Cubic Ti2NbPd from first principles

The starting structure is a calculated one from the Alexandria database (agm002744561).

r2SCAN: meta-GGA DFT (our DFT code), gave the structure
HSE06: hybrid DFT (our DFT code), relaxed for itself

Computing times, on virtual CPUs of a shared AMD EPYC server
Method | k-points | One run
r2SCAN (our DFT code) | 10×10×10 | 22 s on 1 CPU
OFR2 (VASP) | 10×10×10 | not given
r2SCAN+SOC (our DFT code) | 10×10×10 | 28 s on 1 CPU
HSE06 (our DFT code) | 8×8×8 | 22 s on 4 CPUs
HISS+SOC (our DFT code) | 8×8×8 | 71 s on 12 CPUs
PBEsol+DMFT (w2dynamics) | 16×16×16 | not given
One run is the wall time to compute the 4-atom cell from scratch, at fixed geometry with those k-points, plus any analysis of its bands, orbitals and charges, which differs between methods. DMFT's k-points and times are for primitive cells, which can have fewer atoms, and one run covers its bands and all the iterations of its loop.

The plasma energy is the unscreened one, from the bands' slopes on the Fermi surface, which was sampled on a fine grid of its own, and not on the k-mesh. It is not the plasmon's energy, which is shifted by transitions between bands. Among metals that have been measured, Drude fits to optical data mostly come within 10% of such values for simple and noble metals. They are up to about 40% lower for transition metals and their compounds, and lower still for strongly correlated ones. The resistivity is only the part that phonons cause in a perfect, ordered crystal, by the Boltzmann equation with harmonic phonons and no thermal expansion. ABINIT's is scaled to our DFT code's PBEsol plasma energy. In tests, half of 74 compounds measured 1.1 to 2 times r2SCAN's value, or 1.2 to 2.1 times PBEsol's, in part from their defects. A quarter measured more, carbides often several times as much, and a few about a third less than was computed. With a mean free path under about 3 nm a real metal's resistivity begins to saturate. That is left out, and may be why PBEsol puts titanium's and vanadium's about 25% high. Vanadium's is 60% high in r2SCAN, which makes its coupling too strong. HSE06 tends to make a metal's bands too wide and its moments too large, so a GGA is often nearer to measurement.

data_Ti2NbPd
_symmetry_space_group_name_H-M 'Fm-3m'
_symmetry_Int_Tables_number 225
_cell_length_a 6.348
_cell_length_b 6.348
_cell_length_c 6.348
_cell_angle_alpha 90
_cell_angle_beta 90
_cell_angle_gamma 90
loop_
_atom_site_label
_atom_site_fract_x
_atom_site_fract_y
_atom_site_fract_z
Ti1 0.25 0.25 0.25
Nb1 0 0 0
Pd1 0 0 0.5

Property | Method and value
Formation energy (eV/atom) | r2SCAN gives −0.260, HSE06 gives −0.244
Volume per atom (Å³) | r2SCAN gives 15.99, HSE06 gives 15.88
Resistivity from phonons at 300 K (mean over directions), in μΩ cm | r2SCAN gives 42.6
Drude plasma energy (mean over directions), in eV | r2SCAN gives 4.54

It has no band gap in r2SCAN, and the states at the Fermi level are mainly Ti d and Nb d. It has none in HSE06 or HISS+SOC either. Dynamical mean-field theory (PBEsol+DMFT in w2dynamics; U = 3 eV and J = 0.48 eV on Nb d; U = 5.1 eV and J = 0.7 eV on Pd d; U = 3.7 eV and J = 0.57 eV on Ti d) describes the paramagnet at 600 K. Such results depend on U and J. The paramagnet is a Fermi liquid. It has a mass enhancement of 1.2 and no large unscreened d moment.

At 0 K, r2SCAN finds no imaginary vibration in a supercell of 256 atoms.